Relaxed structures: WRe4Al

Superlattices of WRe4Al and WV4Al were built with (110) interfaces. Each has n planes of Re and then n of V, and n was varied. Each stands free: its atoms and lattice relaxed, so the two kinds of layer share one in-plane lattice. The two pure crystals are given unstrained, in the same structure.

WRe4Al (F-43m), unstable to distortion according to a learned potential, relaxed in r2SCAN:
{"group": "F-43m", "cell": {"a": 7.229}, "sites": [["Al", "4c", 0.25, 0.25, 0.25], ["Re", "16e", 0.1241, 0.1241, 0.6241], ["W", "4a", 0, 0, 0]]}

WRe4Al (F-43m), unstable to distortion according to a learned potential, relaxed in r2SCAN+SOC:
{"group": "F-43m", "cell": {"a": 7.233}, "sites": [["Al", "4c", 0.25, 0.25, 0.25], ["Re", "16e", 0.1242, 0.1242, 0.6242], ["W", "4a", 0, 0, 0]]}

WRe4Al (F-43m), unstable to distortion according to a learned potential, relaxed in HISS+SOC:
{"group": "F-43m", "cell": {"a": 7.201}, "sites": [["Al", "4c", 0.25, 0.25, 0.25], ["Re", "16e", 0.1243, 0.1243, 0.6243], ["W", "4a", 0, 0, 0]]}

WV2Re2Al (Imm2), 1 + 1 superlattice, relaxed in PBEsol:
{"group": "Imm2", "cell": {"a": 4.877, "b": 5.1, "c": 7.028}, "sites": [["Al", "2a", 0, 0, 0.7498], ["Re", "4d", 0, 0.2505, 0.3744], ["V", "4c", 0.2498, 0.5, 0.6238], ["W", "2b", 0, 0.5, 0.0037]]}

WV2Re2Al (Imm2), 1 + 1 superlattice, relaxed in r2SCAN+SOC:
{"group": "Imm2", "cell": {"a": 4.902, "b": 5.118, "c": 7.061}, "sites": [["Al", "2b", 0, 0.5, 0.2504], ["Re", "4d", 0, 0.2493, 0.6256], ["V", "4c", 0.2495, 0, 0.376], ["W", "2a", 0, 0, 0.9966]]}

WV2Re2Al (Imm2), 1 + 1 superlattice, relaxed in HSE06:
{"group": "Imm2", "cell": {"a": 4.882, "b": 5.111, "c": 7.036}, "sites": [["Al", "2b", 0, 0.5, 0.2498], ["Re", "4d", 0, 0.2493, 0.6258], ["V", "4c", 0.2497, 0, 0.376], ["W", "2a", 0, 0, 0.9966]]}

WV2Re2Al (Imm2), 1 + 1 superlattice, relaxed in HISS+SOC:
{"group": "Imm2", "cell": {"a": 4.865, "b": 5.104, "c": 7.035}, "sites": [["Al", "2b", 0, 0.5, 0.2496], ["Re", "4d", 0, 0.2489, 0.6257], ["V", "4c", 0.2496, 0, 0.3758], ["W", "2a", 0, 0, 0.9975]]}

WV2Re2Al (Pm), 2 + 2 superlattice, relaxed in PBEsol:
{"group": "Pm", "cell": {"a": 4.955, "b": 5.017, "c": 7.049, "beta": 90.07}, "sites": [["Al", "1a", 0.4983, 0, 0.2549], ["Al", "1b", 0.0048, 0.5, 0.7439], ["Re", "1a", 0.7542, 0, 0.6163], ["Re", "1b", 0.7529, 0.5, 0.1321], ["Re", "2c", 0.4887, 0.2504, 0.876], ["V", "1a", 0.2463, 0, 0.6182], ["V", "1b", 0.2477, 0.5, 0.132], ["V", "2c", 0.009, 0.2491, 0.3749], ["W", "1a", 0.9964, 0, 0.9994], ["W", "1b", 0.5039, 0.5, 0.5011]]}

WV2Re2Al (Pm), 2 + 2 superlattice, relaxed in r2SCAN+SOC:
{"group": "Pm", "cell": {"a": 4.978, "b": 5.036, "c": 7.085, "beta": 90.07}, "sites": [["Al", "1a", 0.4982, 0, 0.2552], ["Al", "1b", 0.005, 0.5, 0.7441], ["Re", "1a", 0.7547, 0, 0.6168], ["Re", "1b", 0.7529, 0.5, 0.1319], ["Re", "2c", 0.4889, 0.2502, 0.8761], ["V", "1a", 0.2467, 0, 0.6185], ["V", "1b", 0.2478, 0.5, 0.1315], ["V", "2c", 0.0086, 0.2487, 0.3747], ["W", "1a", 0.996, 0, 0.9986], ["W", "1b", 0.5039, 0.5, 0.5016]]}

WV2Re2Al (Pm), 2 + 2 superlattice, relaxed in HSE06:
{"group": "Pm", "cell": {"a": 4.963, "b": 5.016, "c": 7.066, "beta": 90.11}, "sites": [["Al", "1a", 0.4978, 0, 0.2557], ["Al", "1b", 0.0054, 0.5, 0.7442], ["Re", "1a", 0.7553, 0, 0.6163], ["Re", "1b", 0.7537, 0.5, 0.1319], ["Re", "2c", 0.4875, 0.2499, 0.8762], ["V", "1a", 0.2473, 0, 0.6183], ["V", "1b", 0.2478, 0.5, 0.1318], ["V", "2c", 0.0094, 0.2485, 0.3747], ["W", "1a", 0.9945, 0, 0.9977], ["W", "1b", 0.5044, 0.5, 0.5021]]}

WV2Re2Al (Pm), 2 + 2 superlattice, relaxed in HISS+SOC:
{"group": "Pm", "cell": {"a": 4.96, "b": 5.002, "c": 7.056, "beta": 90.09}, "sites": [["Al", "1a", 0.4982, 0, 0.2557], ["Al", "1b", 0.0054, 0.5, 0.7441], ["Re", "1a", 0.7565, 0, 0.6165], ["Re", "1b", 0.7534, 0.5, 0.1324], ["Re", "2c", 0.4867, 0.2497, 0.8764], ["V", "1a", 0.2478, 0, 0.6177], ["V", "1b", 0.2469, 0.5, 0.1319], ["V", "2c", 0.01, 0.2483, 0.3748], ["W", "1a", 0.9921, 0, 0.9961], ["W", "1b", 0.5064, 0.5, 0.5031]]}

WV4Al (F-43m), relaxed in PBEsol:
{"group": "F-43m", "cell": {"a": 6.905}, "sites": [["Al", "4c", 0.25, 0.25, 0.25], ["V", "16e", 0.1256, 0.1256, 0.6256], ["W", "4a", 0, 0, 0]]}

WV4Al (F-43m), relaxed in r2SCAN+SOC:
{"group": "F-43m", "cell": {"a": 6.95}, "sites": [["Al", "4c", 0.25, 0.25, 0.25], ["V", "16e", 0.1262, 0.1262, 0.6262], ["W", "4a", 0, 0, 0]]}

WV4Al (F-43m), relaxed in HSE06:
{"group": "F-43m", "cell": {"a": 6.932}, "sites": [["Al", "4c", 0.25, 0.25, 0.25], ["V", "16e", 0.1273, 0.1273, 0.6273], ["W", "4a", 0, 0, 0]]}

WV4Al (F-43m), relaxed in HISS+SOC:
{"group": "F-43m", "cell": {"a": 6.921}, "sites": [["Al", "4c", 0.25, 0.25, 0.25], ["V", "16e", 0.1272, 0.1272, 0.6272], ["W", "4a", 0, 0, 0]]}
